Computed properties of Zn2CdHgTe3Se (Cm)

Zn2CdHgTe3Se was built from Mg2CdHgSe4 (I-42m) by replacing Mg by Zn, then replacing 75% of the Se by Te in an ordered pattern.

Method
We optimised the atoms and lattice with plane-wave HSE06 in VASP, keeping the symmetry. For comparison we relaxed it with r2SCAN (VASP) and the machine-learned potential SevenNet-0+D3(BJ).

Computing times, on virtual CPUs of a shared Intel Xeon server
Method | k-points | One run
HSE06 (VASP) | 3×3×3 | 7 min on 16 CPUs
r2SCAN (VASP) | 6×6×6 | 4.4 min on 16 CPUs
SevenNet-0+D3(BJ) | n/a | under 1 s on 1 CPU
One run is the wall time to compute the 8-atom cell from scratch, at fixed geometry with those k-points, plus any analysis of its bands, orbitals and charges, which differs between methods. Semilocal runs correct the energies, forces and stresses of HSE06 (VASP) for a coarse k-mesh, and a single run's time leaves them out.

Spin-orbit coupling is left out of the properties listed below, though the crystal holds Hg and Te. The HSE06 k-mesh is coarse, which can put its gap about 0.05 eV off.

Structure
The crystal is monoclinic (Cm). Its primitive cell in POSCAR format:
Zn2CdHgTe3Se
1.0
-3.1166 3.1166 6.2865
3.1221 -3.1221 6.292
3.104 3.1095 -6.2893
Zn Te Se Cd Hg
2 3 1 1 1
Direct
0.2656 0.769 0.5264
0.7392 0.2426 0.4736
0.1146 0.6147 0
0.3855 0.3885 0.5033
0.8822 0.8852 0.4967
0.6154 0.114 0
0.5055 0.4825 0
0.992 0.0034 0

Properties
Property | HSE06 | r2SCAN | SevenNet-0+D3(BJ)
Band gap (eV) | 1.21 | 0.80 | n/a
Formation energy (eV/atom) | −0.546 | −0.501 | −0.353
Volume per atom (Å³) | 30.47 | 30.25 | 29.96
Bulk modulus (GPa) | n/a | n/a | 47

In HSE06 the gap is direct; the valence edge is mainly Te p. PBEsol in the program VASP disagrees on the band gap, giving 0.34 eV. Local-orbital PBEsol+D3 in the program SIESTA disagrees on the band gap, giving 0.41 eV.

Stability
At 0 K, SevenNet-0+D3(BJ) finds no imaginary vibration in a supercell of 64 atoms. Its HSE06 energy of mixing from Zn2CdHgSe4 and Zn2CdHgTe4 in the I-42m structure is +8 meV/atom.